Relaxed structures: Mn6Co7

Hydrostatic pressure was applied to Mn6Co7. The atoms and the lattice relaxed at each pressure.

Mn6Co7 (R-3m), at 4 GPa, spin-polarized, relaxed in PBEsol (VASP) (doubtful):
{"group": "R-3m", "cell": {"a": 4.495, "c": 23.671}, "sites": [["Co", "3a", 0, 0, 0], ["Co", "18h", 0.0027, 0.5013, 0.4139], ["Mn", "6c", 0, 0, 0.1654], ["Mn", "6c", 0, 0, 0.351], ["Mn", "6c", 0, 0, 0.4563]]}
